Relaxed structures: W2SeTe3

Sheets with different numbers of (100) layers were taken from layered W2SeTe3, stacked as in the bulk. Indices refer to the conventional cell of the ordered crystal (Cm). On the hexagonal axes of the simpler crystal in which Se and Te aren't told apart, (100) is of the type {0001}. Each sheet stands free in vacuum, and its atoms and in-plane lattice relaxed.

W2SeTe3 (Cm), relaxed in rVV10:
{"group": "Cm", "cell": {"a": 28.792, "b": 3.535, "c": 6.116, "beta": 101.97}, "sites": [["Se", "2a", 0.1846, 0.5, 0.015], ["Se", "2a", 0.4346, 0, 0.1009], ["Te", "2a", 0.0593, 0.5, 0.8934], ["Te", "2a", 0.0616, 0, 0.3958], ["Te", "2a", 0.1919, 0, 0.524], ["Te", "2a", 0.3089, 0, 0.9803], ["Te", "2a", 0.3117, 0.5, 0.4783], ["Te", "2a", 0.4414, 0.5, 0.6066], ["W", "2a", 0.1265, 0, 0.7993], ["W", "2a", 0.1268, 0.5, 0.2857], ["W", "2a", 0.3763, 0, 0.7186], ["W", "2a", 0.3765, 0.5, 0.2022]]}

A sheet of W2SeTe3 (Cm), 1 layer, relaxed in r2SCAN+rVV10:
6
Lattice="3.4755 0 0 0 6.0147 0 0 0 16.7337" pbc="T T F"
Te 0 3.991 6.516
Se 1.738 0.993 6.738
W 0 1.953 8.335
W 1.738 5.038 8.331
Te 0 3.991 10.129
Te 1.738 0.995 10.195

A sheet of W2SeTe3 (Cm), 1 layer, relaxed in rVV10:
6
Lattice="3.5299 0 0 0 6.1067 0 0 0 16.7337" pbc="T T F"
Te 0 4.052 6.484
Se 1.765 1.009 6.706
W 0 1.982 8.334
W 1.765 5.116 8.33
Te 1.765 1.01 10.229
Te 0 4.052 10.16

A sheet of W2SeTe3 (Cm), 2 layers, relaxed in r2SCAN+rVV10:
12
Lattice="3.476 0 0 0 6.0167 0 0 0 23.7629" pbc="T T F"
Te 0 3.986 6.521
Se 1.738 0.984 6.737
W 0 1.943 8.333
W 1.738 5.035 8.336
Te 0 3.979 10.129
Te 1.738 0.994 10.2
Te 1.738 4.969 13.557
Se 0 1.953 13.765
W 1.738 0.995 15.369
W 0 3.92 15.368
Te 0 1.949 17.23
Te 1.738 4.971 17.163

A sheet of W2SeTe3 (Cm), 2 layers, relaxed in rVV10:
12
Lattice="3.532 0 0 0 6.1114 0 0 0 23.7629" pbc="T T F"
Te 0 4.051 6.482
Se 1.766 1.001 6.698
W 0 1.974 8.325
W 1.766 5.118 8.329
Te 1.766 1.013 10.228
Te 0 4.043 10.152
Te 1.766 5.045 13.533
Se 0 1.982 13.74
W 1.766 1.011 15.375
W 0 3.978 15.375
Te 1.766 5.048 17.2
Te 0 1.977 17.271

A sheet of W2SeTe3 (Cm), 3 layers, relaxed in r2SCAN+rVV10:
18
Lattice="3.4763 0 0 0 6.0171 0 0 0 30.8209" pbc="T T F"
Te 0 3.99 6.524
Se 1.738 0.987 6.739
W 0 1.946 8.335
W 1.738 5.039 8.338
Te 0 3.983 10.131
Te 1.738 0.998 10.203
Te 1.738 4.963 13.556
Se 0 1.943 13.768
W 1.738 0.984 15.373
W 0 3.914 15.365
Te 0 1.947 17.23
Te 1.738 4.958 17.168
Te 1.738 0.918 20.607
Se 0 3.937 20.812
W 0 1.971 22.416
W 1.738 4.893 22.418
Te 1.738 0.918 24.21
Te 0 3.94 24.279

A sheet of W2SeTe3 (Cm), 3 layers, relaxed in rVV10:
18
Lattice="3.5328 0 0 0 6.1127 0 0 0 30.8209" pbc="T T F"
Te 0 4.055 6.479
Se 1.766 1.005 6.694
W 0 1.977 8.321
W 1.766 5.122 8.325
Te 0 4.047 10.147
Te 1.766 1.016 10.223
Te 1.766 5.041 13.526
Se 0 1.974 13.737
W 1.766 1.001 15.374
W 0 3.975 15.365
Te 1.766 5.036 17.2
Te 0 1.978 17.263
Te 1.766 0.931 20.59
Se 0 3.998 20.792
W 0 2.002 22.429
W 1.766 4.967 22.43
Te 1.766 0.931 24.253
Te 0 4.001 24.326

A sheet of W2SeTe3 (Cm), 4 layers, relaxed in r2SCAN+rVV10:
24
Lattice="3.4765 0 0 0 6.018 0 0 0 37.8501" pbc="T T F"
Te 0 3.988 6.535
Se 1.738 0.985 6.751
W 0 1.945 8.347
W 1.738 5.037 8.349
Te 0 3.981 10.143
Te 1.738 0.995 10.214
Te 1.738 4.959 13.563
Se 0 1.939 13.774
W 1.738 0.98 15.379
W 0 3.91 15.371
Te 0 1.943 17.236
Te 1.738 4.954 17.174
Te 1.738 0.919 20.609
Se 0 3.935 20.809
W 0 1.973 22.418
W 1.738 4.89 22.414
Te 1.738 0.912 24.208
Te 0 3.946 24.282
Te 0 1.891 27.63
Se 1.738 4.892 27.838
W 1.738 0.841 29.44
W 0 3.934 29.442
Te 0 1.893 31.235
Te 1.738 4.888 31.303

A sheet of W2SeTe3 (Cm), 4 layers, relaxed in rVV10:
24
Lattice="3.5341 0 0 0 6.1145 0 0 0 37.8501" pbc="T T F"
Te 0 4.052 6.508
Se 1.767 1.001 6.723
W 0 1.973 8.349
W 1.767 5.12 8.354
Te 0 4.044 10.175
Te 1.767 1.013 10.252
Te 1.767 5.045 13.538
Se 0 1.977 13.747
W 1.767 1.004 15.383
W 0 3.979 15.376
Te 1.767 5.039 17.21
Te 0 1.98 17.271
Te 1.767 0.929 20.577
Se 0 3.992 20.771
W 0 2.003 22.414
W 1.767 4.959 22.407
Te 1.767 0.919 24.232
Te 0 4.006 24.311
Te 0 1.919 27.596
Se 1.767 4.969 27.802
W 1.767 0.851 29.436
W 0 3.998 29.437
Te 0 1.922 31.261
Te 1.767 4.965 31.331
